Ag4SiGeS2Te4 (Cm)

Ag4SiGeS2Te4 was derived from Ag2GeSTe2 (Cmc21) by making a 1 + 1 superlattice of Ge and Si (001) planes (on the ordered crystal's own axes).

Method
HSE06: hybrid DFT (VASP), gave the structure
r2SCAN: meta-GGA DFT (VASP), relaxed for itself
PET-OMat-S: machine-learned potential, relaxed for itself

Computing times, on virtual CPUs of a shared AMD EPYC server
Method | k-points | One run
HSE06 (VASP) | 2×2×2 | 5 min on 12 CPUs
r2SCAN (VASP) | 4×4×4 | 4.5 min on 6 CPUs
SCAN (VASP) | 4×4×4 | 7.5 min on 2 CPUs
MS-B86bl (VASP) | 4×4×4 | 11 min on 2 CPUs
B3LYP (VASP) | 2×2×2 | 3.9 min on 8 CPUs
G0W0@r2SCAN (VASP) | 2×2×2 | 42 min on 16 CPUs
evGW@r2SCAN (VASP) | 2×2×2 | 56 min on 16 CPUs
PET-OMat-S | n/a | under 1 s on 1 CPU
One run is the wall time to compute the 12-atom cell from scratch, at fixed geometry with those k-points, plus any analysis of its bands, orbitals and charges, which differs between methods. Semilocal runs correct the energies, forces and stresses of HSE06 (VASP) for a coarse k-mesh, and a single run's time leaves them out.

Spin-orbit coupling is left out of the properties listed below, though the crystal holds Te. The formation energy's elemental references include the S8 molecule. The HSE06 k-mesh is coarse, which can put its gap about 0.1 eV off.

Structure
The crystal is monoclinic, Cm (No. 8), with a = 7.425 Å, b = 13.251 Å, c = 6.736 Å, β = 90.9°. Its sites are S 2a (0.366, 0, 0.162), 2a (0.630, 0, 0.640); Si 2a (0.363, 0, 0.499); Ge 2a (0.642, 0, 0.005); Ag 4b (0.161, 0.1376, 0.001), 4b (0.334, 0.3564, 0.504); Te 4b (0.202, 0.1554, 0.596), 4b (0.302, 0.3375, 0.095). Si has 2 S at 2.19 to 2.27 and 2 Te at 2.47 Å; Ag has 1 S at 2.60 to 2.61 and 3 Te at 2.76 to 2.91 Å; Ge has 2 S at 2.33 to 2.46 and 2 Te at 2.53 Å.

Properties
Property | HSE06 | r2SCAN | PET-OMat-S
Band gap (eV) | 0.89 | 0.29 | n/a
Formation energy (eV/atom) | −0.199 | −0.157 | −0.128
Volume per atom (Å³) | 27.61 | 27.39 | 28.16
Bulk modulus (GPa) | n/a | n/a | 39

evGW@r2SCAN tends to overestimate gaps. The self-consistent evGW@r2SCAN in the program VASP gives a band gap of 1.04 eV. The hybrid B3LYP in the program VASP disagrees on the band gap, giving 1.19 eV. PBEsol in the program VASP disagrees on the band gap, giving 0.00 eV.

Stability
At 0 K, PET-OMat-S finds no imaginary vibration in a supercell of 24 atoms.